Relaxed structures: LiH

A uniaxial stress strained LiH along [111]. Positive strain is tensile. The atoms and the rest of the lattice relaxed, so that the only stress is the imposed one.

LiH (Fm-3m), -2% uniaxial strain along [111], relaxed in PBE (Quantum ESPRESSO):
{"group": "R-3m", "cell": {"a": 2.832, "c": 6.792}, "sites": [["H", "3b", 0, 0, 0.5], ["Li", "3a", 0, 0, 0]]}

LiH (Fm-3m), -1% uniaxial strain along [111], relaxed in PBE (Quantum ESPRESSO):
{"group": "R-3m", "cell": {"a": 2.831, "c": 6.862}, "sites": [["H", "3b", 0, 0, 0.5], ["Li", "3a", 0, 0, 0]]}

LiH (Fm-3m), +1% uniaxial strain along [111], relaxed in PBE (Quantum ESPRESSO):
{"group": "R-3m", "cell": {"a": 2.829, "c": 7.0}, "sites": [["H", "3b", 0, 0, 0.5], ["Li", "3a", 0, 0, 0]]}

LiH (Fm-3m), +2% uniaxial strain along [111], relaxed in PBE (Quantum ESPRESSO):
{"group": "R-3m", "cell": {"a": 2.828, "c": 7.069}, "sites": [["H", "3b", 0, 0, 0.5], ["Li", "3a", 0, 0, 0]]}

LiH (Fm-3m), +2% uniaxial strain along [111], other dimensions held, relaxed in PBE (Quantum ESPRESSO):
{"group": "R-3m", "cell": {"a": 2.83, "c": 7.069}, "sites": [["H", "3b", 0, 0, 0.5], ["Li", "3a", 0, 0, 0]]}
